Relaxed structures: CdHg4ZnSe6

Films of CdHg4ZnSe6 with (010) faces were cut to different thicknesses. Each has the bulk's composition, and bare surfaces. Indices refer to the conventional cell of the ordered crystal (Cm). The in-plane lattice was held at the bulk's, and all atoms relaxed.

The (010) surface of CdHg4ZnSe6 (Cm), 6.4 Å film, relaxed in PBEsol:
12
Lattice="7.3995 0 0 -2.4609 6.9726 0 0 0 17.2965" pbc="T T F"
Se 5.758 2.033 6.308
Se 0.884 5.478 6.51
Hg 3.496 1.033 7.012
Hg -1.45 4.499 7.012
Cd 6.78 1.311 8.648
Se 1.864 2.29 8.648
Zn 1.857 4.79 8.648
Se 4.218 5.615 8.648
Hg 3.496 1.033 10.285
Hg -1.45 4.499 10.284
Se 0.884 5.478 10.787
Se 5.758 2.033 10.988

The (010) surface of CdHg4ZnSe6 (Cm), 12.8 Å film, relaxed in PBEsol:
24
Lattice="7.3995 0 0 -2.4609 6.9726 0 0 0 23.6953" pbc="T T F"
Se 5.759 2.022 6.242
Se 0.908 5.467 6.528
Hg -1.385 4.43 7.125
Hg 3.571 1.001 7.153
Cd 6.931 1.205 8.429
Zn 1.983 4.699 8.55
Se 4.296 5.555 8.716
Se 1.947 2.236 8.756
Se 0.821 5.523 10.599
Se 5.731 2.056 10.672
Hg 3.233 1.199 10.91
Hg 5.702 4.699 10.858
Hg 6.932 1.212 12.838
Hg 2.002 4.686 12.785
Se 4.501 5.542 13.024
Se 2.051 2.037 13.096
Se 0.716 5.722 14.939
Se 5.526 2.069 14.979
Zn 3.214 1.213 15.146
Cd 5.701 4.692 15.266
Hg 2.34 4.487 16.542
Hg -0.154 0.944 16.57
Se 2.138 1.981 17.168
Se 4.529 5.508 17.454

The (010) surface of CdHg4ZnSe6 (Cm), 19.2 Å film, relaxed in PBEsol:
36
Lattice="7.3995 0 0 -2.4609 6.9726 0 0 0 30.094" pbc="T T F"
Se 5.777 1.988 6.243
Se 0.94 5.458 6.54
Hg -1.351 4.404 7.085
Hg 3.578 0.997 7.161
Cd 6.935 1.195 8.452
Zn 1.997 4.692 8.577
Se 4.316 5.538 8.661
Se 1.954 2.227 8.76
Se 0.862 5.501 10.64
Se 5.759 2.032 10.704
Hg 5.742 4.676 10.756
Hg 3.258 1.181 10.889
Hg 6.931 1.208 12.925
Hg 2.004 4.688 12.893
Se 4.511 5.538 12.911
Se 2.058 2.027 13.076
Zn 3.253 1.18 15.047
Se 5.56 2.036 15.047
Cd 5.751 4.668 15.047
Se 0.784 5.69 15.047
Se 2.058 2.027 17.018
Hg 6.931 1.208 17.169
Hg 2.004 4.688 17.201
Se 4.511 5.538 17.183
Hg 3.258 1.181 19.205
Hg 5.742 4.676 19.338
Se 5.759 2.032 19.39
Se 0.862 5.501 19.454
Se 1.954 2.227 21.334
Se 4.316 5.538 21.433
Zn 1.997 4.692 21.517
Cd 6.935 1.195 21.642
Hg 3.578 0.997 22.933
Hg -1.351 4.404 23.009
Se 0.94 5.458 23.554
Se 5.777 1.988 23.851
